Relaxed structures: SnGe

In SnGe, one Sn atom in 16 was replaced by Ga, In or Bi. All runs used one cell of 32 atoms, in which the atoms and the lattice relaxed.

Ga substituting for Sn in SnGe (F-43m), 1 in 16, relaxed in PBE (GPAW):
{"group": "I-43m", "cell": {"a": 12.353}, "sites": [["Ga", "2a", 0, 0, 0], ["Ge", "8c", 0.1181, 0.1181, 0.1181], ["Ge", "24g", 0.1256, 0.1256, 0.6256], ["Sn", "6b", 0, 0, 0.5], ["Sn", "24g", 0.0018, 0.248, 0.248]]}

In substituting for Sn in SnGe (F-43m), 1 in 16, relaxed in PBE (GPAW):
{"group": "I-43m", "cell": {"a": 12.406}, "sites": [["Ge", "8c", 0.1238, 0.1238, 0.1238], ["Ge", "24g", 0.1246, 0.1246, 0.6258], ["In", "2a", 0, 0, 0], ["Sn", "6b", 0, 0, 0.5], ["Sn", "24g", 0.0019, 0.2498, 0.2498]]}

Bi substituting for Sn in SnGe (F-43m), 1 in 16, relaxed in PBE (GPAW):
{"group": "I-43m", "cell": {"a": 12.475}, "sites": [["Bi", "2a", 0, 0, 0], ["Ge", "8c", 0.13, 0.13, 0.13], ["Ge", "24g", 0.1246, 0.3753, 0.3753], ["Sn", "6b", 0, 0, 0.5], ["Sn", "24g", 0.0014, 0.2513, 0.7487]]}
